Cubic Ru3Pt5Al8 from first principles

Ru3Pt5Al8 was built from RuAl (Pm-3m) by replacing 62.5% of the Ru by Pt in an ordered pattern.

Structure relaxed by r2SCAN in the program VASP. Also run on that structure: the hybrid HSE06 (VASP). Relaxed separately: PBEsol (VASP) and the machine-learned potential PET-OMat-S.

Computing times, on virtual CPUs of a shared Intel Xeon server
Method | k-points | One run
r2SCAN (VASP) | 5×5×5 | not given
PBEsol (VASP) | 5×5×5 | not given
v2-sregTM (VASP) | 5×5×5 | not given
LAK (VASP) | 5×5×5 | not given
HSE06 (VASP) | 6×6×6 | not given
HSEsol (VASP) | 6×6×6 | not given
PET-OMat-S | n/a | under 1 s on 1 CPU
PBEsol+DMFT (w2dynamics) | 6×6×6 | 7.7 min on 8 CPUs
One run is the wall time to compute the 16-atom cell from scratch, at fixed geometry with those k-points, plus any analysis of its bands, orbitals and charges, which differs between methods. HSE06 (VASP) takes its exact exchange from every second k-point along each axis. HSEsol (VASP) takes its exact exchange from every second k-point along each axis. DMFT's k-points and times are for primitive cells, which can have fewer atoms, and one run covers its bands and all the iterations of its loop.

Optical values are for the mean permittivity over polarisations, from direct transitions, broadened by 0.1 eV or more, and lack excitons, local fields and phonons. They have a k-mesh of their own (8×8×8), which can leave them a few per cent off. Free electrons have Gaussian fillings of 0.2 eV here, and an assumed damping of 0.1 eV. In tests on known metals, the reflectance of orange or red light was typically 5 points off, but up to 30 in coloured ones such as copper and gold. In tests on known crystals, the index and extinction at 193 nm were typically 0.1 off, and at times 0.6. HSE06 tends to make a metal's bands too wide and its moments too large, so a GGA is often nearer to measurement. The density of states is a broadened average over interpolated bands, and can be 20% or more from the value at the Fermi level itself.

The crystal is cubic (Pm-3m). Its primitive cell in extended XYZ format, in Å:
16
Lattice="6.0424 0 0 0 6.0424 0 0 0 6.0424" pbc="T T T"
Al 1.518 1.518 1.518
Al 1.518 1.518 4.524
Al 1.518 4.524 1.518
Al 1.518 4.524 4.524
Al 4.524 1.518 1.518
Al 4.524 1.518 4.524
Al 4.524 4.524 1.518
Al 4.524 4.524 4.524
Pt 0 0 0
Pt 0 0 3.021
Pt 0 3.021 0
Pt 3.021 0 0
Pt 3.021 3.021 3.021
Ru 0 3.021 3.021
Ru 3.021 0 3.021
Ru 3.021 3.021 0

Property | r2SCAN | HSE06 | PBEsol | PET-OMat-S
Formation energy (eV/atom) | −0.979 | n/a | −0.900 | −0.900
Volume per atom (Å³) | 13.79 | n/a | 13.72 | 14.11
Reflectance at 589 nm (%) | 46.5 | n/a | 47.7 | n/a
Refractive index at 589 nm | 2.57 | n/a | 2.67 | n/a
Extinction coefficient at 193 nm | 1.38 | n/a | 1.83 | n/a
Bulk modulus (GPa) | n/a | n/a | 214 | 192
Density of states within 0.4 eV of E_F (states/eV per atom) | 0.41 | 0.25 | 0.43 | n/a

It has no band gap in r2SCAN, and the states at the Fermi level are mainly Ru d and Pt d. It has none in HSE06 or HSEsol either. Dynamical mean-field theory (PBEsol+DMFT in w2dynamics; U = 4.7 eV and J = 0.62 eV on Ru d) describes the paramagnet at 600 K. Such results depend on U and J. The paramagnet is a Fermi liquid. It has a mass enhancement of 1.1 and no large unscreened d moment.

At 0 K, PET-OMat-S finds no imaginary vibration at the zone centre. Its r2SCAN energy of mixing from RuAl and PtAl in the Pm-3m structure is −81 meV/atom.